Relaxed structures: ZrReS3Te

Biaxial strain was applied to ZrReS3Te in the (0001) plane. Positive strain is tensile. Indices refer to the conventional cell of the ordered crystal (P3m1). The atoms and the rest of the lattice relaxed, so that the only stress is the imposed one.

ZrReS3Te (P3m1), -1.2% biaxial strain in the (0001) plane, relaxed in PBE+D3(BJ) (GPAW):
{"group": "P3m1", "cell": {"a": 3.352, "c": 12.514}, "sites": [["Re", "1b", "1/3", "2/3", 0.2588], ["S", "1a", 0, 0, 0.1447], ["S", "1a", 0, 0, 0.3729], ["S", "1b", "1/3", "2/3", 0.5985], ["Te", "1b", "1/3", "2/3", 0.9014], ["Zr", "1a", 0, 0, 0.7237]]}

ZrReS3Te (P3m1), +1.2% biaxial strain in the (0001) plane, relaxed in PBE+D3(BJ) (GPAW):
{"group": "P3m1", "cell": {"a": 3.433, "c": 12.396}, "sites": [["Re", "1b", "1/3", "2/3", 0.2583], ["S", "1a", 0, 0, 0.1452], ["S", "1a", 0, 0, 0.371], ["S", "1b", "1/3", "2/3", 0.6023], ["Te", "1b", "1/3", "2/3", 0.8983], ["Zr", "1a", 0, 0, 0.7249]]}

ZrReS3Te (P3m1), +2.4% biaxial strain in the (0001) plane, relaxed in PBE+D3(BJ) (GPAW):
{"group": "P3m1", "cell": {"a": 3.474, "c": 12.324}, "sites": [["Re", "1b", "1/3", "2/3", 0.2583], ["S", "1a", 0, 0, 0.1455], ["S", "1a", 0, 0, 0.3708], ["S", "1b", "1/3", "2/3", 0.6035], ["Te", "1b", "1/3", "2/3", 0.8968], ["Zr", "1a", 0, 0, 0.7251]]}

ZrReS3Te (P3m1), +2.4% biaxial strain in the (0001) plane, other dimensions held, relaxed in PBE+D3(BJ) (GPAW):
{"group": "P3m1", "cell": {"a": 3.474, "c": 12.461}, "sites": [["Re", "1b", "1/3", "2/3", 0.2582], ["S", "1a", 0, 0, 0.1466], ["S", "1a", 0, 0, 0.3695], ["S", "1b", "1/3", "2/3", 0.6049], ["Te", "1b", "1/3", "2/3", 0.8955], ["Zr", "1a", 0, 0, 0.7253]]}
